Relaxed structures: TiSnSe4

In TiSnSe4, one Se atom in 16 (next to 1 Sn and 2 Ti) was replaced by P, As or Bi. All runs used one cell of 24 atoms, in which the atoms and the lattice relaxed.

TiSnSe4 (P2/m), relaxed in LDA (CP2K):
{"group": "P2/m", "cell": {"a": 5.746, "b": 3.626, "c": 6.533, "beta": 90.94}, "sites": [["Se", "2m", 0.2666, 0, 0.6929], ["Se", "2n", 0.2602, 0.5, 0.1547], ["Sn", "1f", 0, 0.5, 0.5], ["Ti", "1a", 0, 0, 0]]}

P substituting for Se (next to 1 Sn and 2 Ti) in TiSnSe4 (P2/m), 1 in 16, relaxed in r2SCAN+D3(BJ) (VASP):
24
Lattice="-5.9767 0 6.9042 5.5479 0 6.5377 5.7623 7.4098 -0.1832" pbc="T T T"
Se 4.213 5.553 0.805
Se 1.312 0.047 2.001
Se 1.312 3.657 2.001
Sn 5.606 5.605 3.148
Sn 0.637 1.852 3.814
Se 4.002 3.771 4.272
Se -1.402 0.2 4.592
Se 7.009 5.497 5.517
Se 1.247 5.617 5.7
P 1.496 1.852 6.252
Ti 5.414 3.763 6.399
Ti 5.588 7.301 6.642
Ti -0.175 3.813 6.826
Se 3.633 1.852 7.138
Se 3.999 5.562 7.526
Se -1.656 1.852 7.671
Se 6.999 7.35 8.783
Se 1.237 3.765 8.966
Sn 5.391 5.51 9.869
Sn -0.375 1.852 10.055
Se 3.787 7.344 10.993
Se 4.146 3.505 11.13
Se 0.932 1.852 12.423
Ti 5.199 7.352 13.12

P substituting for Se (next to 1 Sn and 2 Ti) in TiSnSe4 (P2/m), 1 in 16, relaxed in PBE+D3(BJ) (GPAW):
24
Lattice="-5.8184 0 6.8819 5.4493 0 6.5585 5.6338 7.3436 -0.1617" pbc="T T T"
Se 4.056 5.522 0.802
Se 1.356 0.025 1.968
Se 1.356 3.647 1.968
Sn 5.441 5.55 3.16
Sn 0.762 1.836 3.846
Se 3.856 3.711 4.352
Se -1.393 0.242 4.592
Se 6.924 5.463 5.513
Se 1.29 5.553 5.674
P 1.49 1.836 6.349
Ti 5.367 3.704 6.429
Ti 5.461 7.207 6.645
Ti -0.173 3.809 6.807
Se 3.639 1.836 7.271
Se 3.872 5.494 7.522
Se -1.664 1.836 7.641
Se 6.896 7.28 8.769
Se 1.263 3.736 8.931
Sn 5.256 5.465 9.88
Sn -0.377 1.836 10.037
Se 3.671 7.305 11.073
Se 4.056 3.43 11.15
Se 1.039 1.836 12.375
Ti 5.182 7.312 13.149

P substituting for Se (next to 1 Sn and 2 Ti) in TiSnSe4 (P2/m), 1 in 16, relaxed in LDA (CP2K):
24
Lattice="-5.7961 0 6.8318 5.4205 0 6.504 5.6083 7.2749 -0.1639" pbc="T T T"
Se 4.044 5.475 0.793
Se 1.345 0.027 1.959
Se 1.345 3.61 1.959
Sn 5.428 5.491 3.13
Sn 0.705 1.819 3.796
Se 3.864 3.682 4.318
Se -1.388 0.227 4.567
Se 6.876 5.42 5.482
Se 1.267 5.493 5.646
P 1.461 1.819 6.259
Ti 5.341 3.673 6.38
Ti 5.417 7.149 6.6
Ti -0.191 3.763 6.764
Se 3.622 1.819 7.164
Se 3.857 5.438 7.461
Se -1.657 1.819 7.596
Se 6.859 7.219 8.677
Se 1.251 3.694 8.841
Sn 5.24 5.421 9.798
Sn -0.359 1.819 9.97
Se 3.676 7.23 10.986
Se 4.033 3.411 11.071
Se 1.025 1.819 12.301
Ti 5.153 7.24 13.048

As substituting for Se (next to 1 Sn and 2 Ti) in TiSnSe4 (P2/m), 1 in 16, relaxed in r2SCAN+D3(BJ) (VASP):
24
Lattice="-5.9873 0 6.4833 6.0979 0 6.5742 6.0426 7.5728 0.0454" pbc="T T T"
Se 4.493 5.812 1.048
Se 1.524 0.038 2.086
Se 1.524 3.748 2.086
Sn 6.062 5.684 3.303
Sn 0.061 1.893 3.444
Se 4.58 3.719 4.466
Se 4.511 7.449 4.505
Se 1.597 5.82 5.518
Se 7.639 5.54 5.563
As 1.17 1.893 5.966
Ti 0.045 4.247 6.485
Ti 6.088 7.112 6.531
Ti 6.077 0.139 6.588
Ti 6.077 3.647 6.588
Se -1.031 1.893 7.135
Se 4.548 5.547 7.577
Se 4.608 1.893 7.668
Se 1.6 3.891 8.559
Se 7.643 7.468 8.605
Sn 0.161 1.893 9.72
Sn 6.117 5.676 9.832
Se -1.407 0.068 10.949
Se 4.567 3.91 11.034
Se 1.627 1.893 12.023

As substituting for Se (next to 1 Sn and 2 Ti) in TiSnSe4 (P2/m), 1 in 16, relaxed in PBE+D3(BJ) (GPAW):
24
Lattice="-5.7685 0 6.4801 5.8899 0 6.5848 5.8292 7.5356 0.0523" pbc="T T T"
Se 4.265 5.793 1.048
Se 1.564 0.025 2.042
Se 1.564 3.742 2.042
Sn 5.847 5.659 3.319
Sn 0.198 1.884 3.473
Se 4.324 3.706 4.506
Se 4.315 7.465 4.514
Se 1.61 5.803 5.529
Se 7.44 5.5 5.581
As 1.246 1.884 6.043
Ti 0.035 4.234 6.475
Ti 5.864 7.069 6.527
Ti 5.854 0.148 6.596
Ti 5.854 3.62 6.596
Se -1.048 1.884 7.129
Se 4.326 5.51 7.581
Se 4.409 1.884 7.707
Se 1.588 3.858 8.545
Se 7.417 7.445 8.597
Sn 0.102 1.884 9.721
Sn 5.908 5.645 9.851
Se -1.445 0.062 10.986
Se 4.376 3.838 11.046
Se 1.626 1.884 12.006

As substituting for Se (next to 1 Sn and 2 Ti) in TiSnSe4 (P2/m), 1 in 16, relaxed in LDA (CP2K):
24
Lattice="-5.7542 0 6.4144 5.8825 0 6.5247 5.8183 7.4696 0.0552" pbc="T T T"
Se 4.273 5.747 1.04
Se 1.534 0.034 2.034
Se 1.534 3.701 2.034
Sn 5.847 5.604 3.289
Sn 0.133 1.867 3.422
Se 4.356 3.67 4.464
Se 4.316 7.378 4.49
Se 7.418 5.449 5.541
Se 1.599 5.755 5.486
As 1.205 1.867 5.965
Ti 0.039 4.197 6.418
Ti 5.858 0.143 6.536
Ti 5.858 3.592 6.536
Ti 5.857 7.007 6.473
Se -1.041 1.867 7.07
Se 4.337 5.457 7.509
Se 4.411 1.867 7.617
Se 1.589 3.823 8.445
Se 7.407 7.381 8.501
Sn 0.133 1.867 9.625
Sn 5.911 5.6 9.759
Se -1.399 0.064 10.878
Se 4.38 3.826 10.959
Se 1.624 1.867 11.897

Bi substituting for Se (next to 1 Sn and 2 Ti) in TiSnSe4 (P2/m), 1 in 16, relaxed in r2SCAN+D3(BJ) (VASP):
24
Lattice="-5.772 0 6.1297 6.8049 0 7.0317 6.2885 7.5669 0.451" pbc="T T T"
Se 4.666 5.895 1.541
Se 1.631 0.105 1.879
Se 1.631 3.678 1.879
Sn 6.513 5.819 3.682
Sn 1.02 1.892 3.919
Se -1.108 0.157 4.553
Se 5.024 3.771 4.979
Se 1.797 5.688 5.5
Se 8.086 5.662 5.951
Bi 3.339 1.892 6.418
Ti 0.147 4.165 6.619
Ti 6.791 0.099 6.992
Ti 6.791 3.685 6.992
Ti 6.435 7.185 7.07
Se -0.85 1.892 7.455
Se 5.183 5.455 8.122
Se 5.42 1.892 8.23
Se 2.06 0.002 8.306
Se 2.06 3.781 8.306
Sn 0.632 1.892 9.693
Sn 7.029 5.532 10.262
Se -0.748 0.013 11.108
Se 5.697 3.626 11.585
Se 2.322 1.892 11.858

Bi substituting for Se (next to 1 Sn and 2 Ti) in TiSnSe4 (P2/m), 1 in 16, relaxed in PBE+D3(BJ) (GPAW):
24
Lattice="-5.759 0 6.3334 6.3199 0 6.823 6.0395 7.4984 0.2448" pbc="T T T"
Se 4.382 5.855 1.262
Se 1.639 0.065 1.944
Se 1.639 3.684 1.944
Sn 6.149 5.733 3.473
Sn 0.768 1.875 3.885
Se -1.331 0.116 4.506
Se 4.589 3.733 4.787
Se 1.644 5.63 5.547
Se 7.684 5.618 5.792
Bi 2.902 1.875 6.303
Ti -0.074 4.13 6.591
Ti 6.369 0.101 6.805
Ti 6.369 3.648 6.805
Ti 5.966 7.117 6.836
Se -1.152 1.875 7.354
Se 4.663 5.392 7.84
Se 5.051 1.875 8.094
Se 1.761 0.028 8.357
Se 1.761 3.721 8.357
Sn 0.212 1.875 9.693
Sn 6.429 5.514 10.051
Se -1.17 0.016 11.12
Se 4.988 3.633 11.329
Se 1.928 1.875 11.894

Bi substituting for Se (next to 1 Sn and 2 Ti) in TiSnSe4 (P2/m), 1 in 16, relaxed in LDA (CP2K):
24
Lattice="-5.7033 0 6.2051 6.4294 0 6.8408 6.0664 7.4425 0.3178" pbc="T T T"
Se 4.433 5.815 1.349
Se 1.623 0.082 1.904
Se 1.623 3.639 1.904
Sn 6.209 5.713 3.513
Sn 0.85 1.861 3.866
Se -1.224 0.141 4.497
Se 4.707 3.71 4.825
Se 1.681 5.608 5.487
Se 7.747 5.556 5.805
Bi 2.989 1.861 6.245
Ti 0.022 4.111 6.553
Ti 6.446 0.113 6.821
Ti 6.446 3.608 6.821
Ti 6.089 7.053 6.871
Se -1.019 1.861 7.314
Se 4.796 5.349 7.872
Se 5.126 1.861 8.062
Se 1.851 0.006 8.266
Se 1.851 3.715 8.266
Sn 0.362 1.861 9.61
Sn 6.572 5.451 10.036
Se -0.996 0.011 11.031
Se 5.205 3.581 11.338
Se 2.052 1.861 11.791
